Crystal record: Pt2NiAl3 (I-42d)

Pt2NiAl3 was derived from Pt2NiAl3 (P-4m2; itself made from PtAl2 by substitution) by rearranging the Al and Ni atoms into a pattern of space group I-42d.

Method
VASP relaxed the cell in r2SCAN, with PBE PAW potentials (Al, Ni, Pt), a 450 eV cutoff, Gaussian smearing of 0.1 eV. A copy was also relaxed with PBEsol (VASP) and the machine-learned potential SevenNet-l3i5.

Computing times, on virtual CPUs of a shared Intel Xeon server
Method | k-points | One run
r2SCAN (VASP) | 6×6×6 | not given
PBEsol (VASP) | 6×6×6 | not given
LAK (VASP) | 6×6×6 | not given
SevenNet-l3i5 | n/a | 1.1 s on 1 CPU
PBEsol+DMFT (w2dynamics) | 6×6×6 | 11 min on 8 CPUs
One run is the wall time to compute the 12-atom cell from scratch, at fixed geometry with those k-points, plus any analysis of its bands, orbitals and charges, which differs between methods. DMFT's k-points and times are for primitive cells, which can have fewer atoms, and one run covers its bands and all the iterations of its loop.

The properties listed below are for a state with no moment on Ni. Optical values are for the mean permittivity over polarisations, from direct transitions, broadened by 0.1 eV or more, and lack excitons, local fields and phonons. They have a k-mesh of their own (8×8×8), which can leave them a few per cent off. Free electrons have Gaussian fillings of 0.2 eV here, and an assumed damping of 0.1 eV. In tests on known metals, the reflectance of orange or red light was typically 5 points off, but up to 30 in coloured ones such as copper and gold.

Structure
The crystal is tetragonal (I-42d). Its primitive cell in POSCAR format:
Pt2NiAl3
1.0
-4.1425 4.1425 0
-4.1425 -4.1425 0
4.1425 0 5.7534
Al Ni Pt
6 2 4
Direct
0.9991 0.4991 0.9981
0.5009 0.0009 0.0019
0.2509 0.2509 0.5019
0.7491 0.7491 0.4981
0 0 0
0.25 0.75 0.5
0.5 0.5 0
0.75 0.25 0.5
0.125 0.1223 0.75
0.625 0.6277 0.75
0.3723 0.875 0.25
0.8777 0.375 0.25

Stability
At 0 K, SevenNet-l3i5 finds a vibration that is very soft or unstable. In r2SCAN another ordering, of space group P-4m2, lies 9 meV/atom lower.

Properties
Method | Formation energy (eV/atom) | Volume per atom (Å³) | Reflectance at 589 nm (%) | Refractive index at 589 nm
r2SCAN | −0.710 | 16.45 | 61.8 | 2.64
PBEsol | −0.625 | 16.36 | 62.0 | 2.63
SevenNet-l3i5 | −0.645 | 17.18 | n/a | n/a

It has no band gap in r2SCAN, and the states at the Fermi level are mainly Ni d and Pt d. The force field EAM has no result, as its cell changes shape by over a third as it relaxes. Dynamical mean-field theory (PBEsol+DMFT in w2dynamics; U = 8.5 eV and J = 0.93 eV on Ni d) describes the paramagnet at 600 K. Such results depend on U and J. The paramagnet is a Fermi liquid. It has a mass enhancement of 1.3 and no large unscreened d moment.